Computed properties of Na2MgHfTe4 (P2/m)

This crystal was built from Na2MgZrSe4 (P2/m) by replacing Se by Te, then replacing Zr by Hf.

We optimised the atoms and lattice with plane-wave r2SCAN in our DFT code, keeping the symmetry. We then ran the hybrid HSE06 (VASP) on the result. For comparison we relaxed it with PBEsol (our DFT code).

Computing times, on virtual CPUs of a shared AMD EPYC server
Method | k-points | One run
r2SCAN (our DFT code) | 6×9×5 | 2.2 min on 1 CPU
r2SCAN (GPAW) | 6×9×5 | not given
PBEsol (our DFT code) | 6×9×5 | 87 s on 1 CPU
SCAN+rVV10 (VASP) | 6×9×5 | not given
HSE06 (VASP) | 3×5×3 | not given
HISS (our DFT code) | 6×9×5 | 52 s on 12 CPUs
One run is the wall time to compute the 8-atom cell from scratch, at fixed geometry with those k-points, plus any analysis of its bands, orbitals and charges, which differs between methods.

Spin-orbit coupling is left out of the properties listed below, though the crystal holds Te.

The crystal is monoclinic, P2/m (No. 10), with a = 7.370 Å, b = 4.215 Å, c = 7.831 Å, β = 108.1°. Its sites are Na 1a (0, 0, 0), 1e (1/2, 1/2, 0); Mg 1f (0, 1/2, 1/2); Te 2m (0.245, 0, 0.717), 2n (0.267, 1/2, 0.278); Hf 1g (1/2, 0, 1/2).

Band gap (eV): r2SCAN gives 0.61, HSE06 gives 0.92, PBEsol gives 0.19
Formation energy (eV/atom): r2SCAN gives −1.073, PBEsol gives −0.863
Volume per atom (Å³): r2SCAN gives 28.91, PBEsol gives 28.14
Bulk modulus (GPa): PBEsol gives 34
Harmonic-mean hole mass (m_e): r2SCAN gives 0.32
Shear modulus (GPa): PBEsol gives 19

In r2SCAN the valence edge is mainly Te p; the conduction edge is mainly Hf d. The hybrid HISS in our DFT code disagrees on the band gap, giving 1.19 eV. r2SCAN+SOC in our DFT code has no result, as its electronic state failed the program's own checks.

At 0 K, r2SCAN finds no imaginary vibration at the zone centre, though local-orbital LDA in the program SIESTA finds it unstable, with imaginary vibration at the zone centre (down to 35i cm⁻¹).